Relaxed structures: TaN

Superlattices of TaN and NbN were built with (11-20) interfaces. Each has n planes of Ta and then n of Nb, and n was varied. Each stands free: its atoms and lattice relaxed, so the two kinds of layer share one in-plane lattice. The two pure crystals are given unstrained, in the same structure.

TaNbN2 (Pmm2), 1 + 1 superlattice, relaxed in r2SCAN (VASP):
{"group": "Pmm2", "cell": {"a": 2.912, "b": 9.033, "c": 5.219}, "sites": [["N", "1a", 0, 0, 0.6077], ["N", "1b", 0, 0.5, 0.1101], ["N", "2g", 0, 0.1952, 0.1982], ["N", "2g", 0, 0.3035, 0.693], ["Nb", "1a", 0, 0, 0.001], ["Nb", "2h", 0.5, 0.3333, 0.0006], ["Ta", "1b", 0, 0.5, 0.4995], ["Ta", "2h", 0.5, 0.1664, 0.4991]]}

TaNbN2 (Pmm2), 1 + 1 superlattice, relaxed in PBEsol (VASP):
{"group": "Pmm2", "cell": {"a": 2.895, "b": 8.98, "c": 5.188}, "sites": [["N", "1a", 0, 0, 0.6068], ["N", "1b", 0, 0.5, 0.1084], ["N", "2g", 0, 0.1959, 0.1981], ["N", "2g", 0, 0.303, 0.6944], ["Nb", "1a", 0, 0, 0.0008], ["Nb", "2h", 0.5, 0.3333, 0.0005], ["Ta", "1b", 0, 0.5, 0.4996], ["Ta", "2h", 0.5, 0.1664, 0.4992]]}

TaNbN2 (Pmm2), 2 + 2 superlattice, relaxed in r2SCAN (VASP):
{"group": "Pmm2", "cell": {"a": 2.912, "b": 9.033, "c": 10.438}, "sites": [["N", "1a", 0, 0, 0.3054], ["N", "1a", 0, 0, 0.8034], ["N", "1b", 0, 0.5, 0.0545], ["N", "1b", 0, 0.5, 0.5544], ["N", "2g", 0, 0.1956, 0.0983], ["N", "2g", 0, 0.1961, 0.5974], ["N", "2g", 0, 0.3033, 0.8463], ["N", "2g", 0, 0.305, 0.3494], ["Nb", "1a", 0, 0, 0.0009], ["Nb", "1b", 0, 0.5, 0.2499], ["Nb", "2h", 0.5, 0.1667, 0.2506], ["Nb", "2h", 0.5, 0.333, 0], ["Ta", "1a", 0, 0, 0.4994], ["Ta", "1b", 0, 0.5, 0.7502], ["Ta", "2h", 0.5, 0.1664, 0.7493], ["Ta", "2h", 0.5, 0.3339, 0.4999]]}

TaNbN2 (Pmm2), 2 + 2 superlattice, relaxed in PBEsol (VASP):
{"group": "Pmm2", "cell": {"a": 2.895, "b": 8.979, "c": 10.376}, "sites": [["N", "1a", 0, 0, 0.3043], ["N", "1a", 0, 0, 0.8032], ["N", "1b", 0, 0.5, 0.0539], ["N", "1b", 0, 0.5, 0.5537], ["N", "2g", 0, 0.1962, 0.0985], ["N", "2g", 0, 0.1967, 0.5978], ["N", "2g", 0, 0.3028, 0.8471], ["N", "2g", 0, 0.3042, 0.3492], ["Nb", "1a", 0, 0, 0.001], ["Nb", "1b", 0, 0.5, 0.2497], ["Nb", "2h", 0.5, 0.1668, 0.2503], ["Nb", "2h", 0.5, 0.333, 0.0001], ["Ta", "1a", 0, 0, 0.4992], ["Ta", "1b", 0, 0.5, 0.7504], ["Ta", "2h", 0.5, 0.1664, 0.7495], ["Ta", "2h", 0.5, 0.3338, 0.4998]]}

NbN (P-62m), relaxed in r2SCAN (VASP):
{"group": "P-62m", "cell": {"a": 5.225, "c": 2.908}, "sites": [["N", "3f", 0, 0.3905, 0], ["Nb", "1a", 0, 0, 0], ["Nb", "2d", "1/3", "2/3", 0.5]]}
